Relaxed structures: TiFe2Ga

One point defect at a time was put into TiFe2Ga: Ga-on-Ti antisite; Fe vacancy; Ga vacancy. The perfect cell has 32 atoms. Its lattice was held, and the atoms relaxed.

TiFe2Ga (Fm-3m), spin-polarized, relaxed in r2SCAN+rVV10 (doubtful):
{"group": "Fm-3m", "cell": {"a": 5.937}, "sites": [["Fe", "8c", 0.25, 0.25, 0.25], ["Ga", "4b", 0, 0, 0.5], ["Ti", "4a", 0, 0, 0]]}

A neutral Ga-on-Ti antisite in TiFe2Ga (Fm-3m), 32-atom cell, spin-polarized, relaxed in PBEsol:
{"group": "Fm-3m", "cell": {"a": 11.503}, "sites": [["Fe", "32f", 0.1223, 0.1223, 0.1223], ["Fe", "32f", 0.1253, 0.1253, 0.3747], ["Ga", "4a", 0, 0, 0], ["Ga", "8c", 0.25, 0.25, 0.25], ["Ga", "24e", 0, 0, 0.2542], ["Ti", "4b", 0, 0, 0.5], ["Ti", "24d", 0, 0.25, 0.25]]}

A neutral Ga-on-Ti antisite in TiFe2Ga (Fm-3m), 32-atom cell, spin-polarized, relaxed in r2SCAN+rVV10 (doubtful):
{"group": "Fm-3m", "cell": {"a": 11.875}, "sites": [["Fe", "32f", 0.1209, 0.1209, 0.1209], ["Fe", "32f", 0.1254, 0.1254, 0.3746], ["Ga", "4a", 0, 0, 0], ["Ga", "8c", 0.25, 0.25, 0.25], ["Ga", "24e", 0, 0, 0.2566], ["Ti", "4b", 0, 0, 0.5], ["Ti", "24d", 0, 0.25, 0.25]]}

A neutral Fe vacancy in TiFe2Ga (Fm-3m), 32-atom cell, spin-polarized, relaxed in PBEsol:
{"group": "F-43m", "cell": {"a": 11.503}, "sites": [["Fe", "4b", 0, 0, 0.5], ["Fe", "4c", 0.25, 0.25, 0.25], ["Fe", "4d", 0.25, 0.25, 0.75], ["Fe", "24f", 0, 0, 0.2546], ["Fe", "24g", 0.0001, 0.25, 0.25], ["Ga", "16e", 0.1232, 0.1232, 0.8768], ["Ga", "16e", 0.1266, 0.1266, 0.3734], ["Ti", "16e", 0.1224, 0.1224, 0.1224], ["Ti", "16e", 0.1269, 0.1269, 0.6269]]}

A neutral Fe vacancy in TiFe2Ga (Fm-3m), 32-atom cell, spin-polarized, relaxed in r2SCAN+rVV10 (doubtful):
{"group": "F-43m", "cell": {"a": 11.875}, "sites": [["Fe", "4b", 0, 0, 0.5], ["Fe", "4c", 0.25, 0.25, 0.25], ["Fe", "4d", 0.25, 0.25, 0.75], ["Fe", "24f", 0, 0, 0.2554], ["Fe", "24g", 0.0012, 0.25, 0.25], ["Ga", "16e", 0.1238, 0.1238, 0.8762], ["Ga", "16e", 0.1254, 0.1254, 0.3746], ["Ti", "16e", 0.1202, 0.3798, 0.3798], ["Ti", "16e", 0.1256, 0.1256, 0.6256]]}

A neutral Ga vacancy in TiFe2Ga (Fm-3m), 32-atom cell, spin-polarized, relaxed in PBEsol:
{"group": "Fm-3m", "cell": {"a": 11.503}, "sites": [["Fe", "32f", 0.1167, 0.1167, 0.3833], ["Fe", "32f", 0.126, 0.126, 0.126], ["Ga", "4a", 0, 0, 0], ["Ga", "24d", 0, 0.25, 0.25], ["Ti", "8c", 0.25, 0.25, 0.25], ["Ti", "24e", 0, 0, 0.2428]]}

A neutral Ga vacancy in TiFe2Ga (Fm-3m), 32-atom cell, spin-polarized, relaxed in r2SCAN+rVV10 (doubtful):
{"group": "Fm-3m", "cell": {"a": 11.875}, "sites": [["Fe", "32f", 0.1094, 0.1094, 0.3906], ["Fe", "32f", 0.1257, 0.1257, 0.1257], ["Ga", "4a", 0, 0, 0], ["Ga", "24d", 0, 0.25, 0.25], ["Ti", "8c", 0.25, 0.25, 0.25], ["Ti", "24e", 0, 0, 0.2371]]}
